Ta3Hf2W3 (Immm)

This crystal was modelled from Ta3Nb2Mo3 (Immm) by replacing Mo by W, then replacing Nb by Hf.

Structure relaxed by r2SCAN in our DFT code. Relaxed separately: the hybrid HSE06 (our DFT code), PBEsol (our DFT code) and the machine-learned potential PET-OMat-S.

Computing times, on virtual CPUs of a shared AMD EPYC server
Method | k-points | One run
r2SCAN (our DFT code) | 11×11×11 | 2 min on 2 CPUs
r2SCAN (VASP) | 11×11×11 | not given
PBEsol (our DFT code) | 11×11×11 | 2.2 min on 1 CPU
mBEEF (VASP) | 11×11×11 | not given
r2SCAN+SOC (our DFT code) | 11×11×11 | 2.4 min on 8 CPUs
HSE06 (our DFT code) | 9×9×9 | 62 s on 16 CPUs
HISS (our DFT code) | 9×9×9 | 87 s on 16 CPUs
PET-OMat-S | n/a | under 1 s on 1 CPU
One run is the wall time to compute the 8-atom cell from scratch, at fixed geometry with those k-points, plus any analysis of its bands, orbitals and charges, which differs between methods.

HSE06 tends to make a metal's bands too wide and its moments too large, so a GGA is often nearer to measurement. The density of states is a broadened average over interpolated bands, and can be 20% or more from the value at the Fermi level itself.

data_Ta3Hf2W3
_symmetry_space_group_name_H-M 'Immm'
_symmetry_Int_Tables_number 71
_cell_length_a 3.303
_cell_length_b 4.669
_cell_length_c 18.623
_cell_angle_alpha 90
_cell_angle_beta 90
_cell_angle_gamma 90
loop_
_atom_site_label
_atom_site_fract_x
_atom_site_fract_y
_atom_site_fract_z
Hf1 0 0 0.2391
W1 0 0 0.5
W2 0.5 0 0.118
Ta1 0 0 0
Ta2 0 0.5 0.1191

At 0 K, PET-OMat-S finds no imaginary vibration in a supercell of 64 atoms. In r2SCAN it is unstable against its elements.

Formation energy (eV/atom): r2SCAN gives 0.054, HSE06 gives 0.077, PBEsol gives 0.039, PET-OMat-S gives 0.042
Volume per atom (Å³): r2SCAN gives 17.95, HSE06 gives 18.10, PBEsol gives 17.52, PET-OMat-S gives 18.17
Bulk modulus (GPa): PET-OMat-S gives 176
Density of states at E_F (states/eV per atom): r2SCAN gives 0.98, HSE06 gives 0.68, PBEsol gives 1.06

It has no band gap in r2SCAN, and the states at the Fermi level are mainly W d, Ta d and Hf d. It has none in HSE06 or HISS either.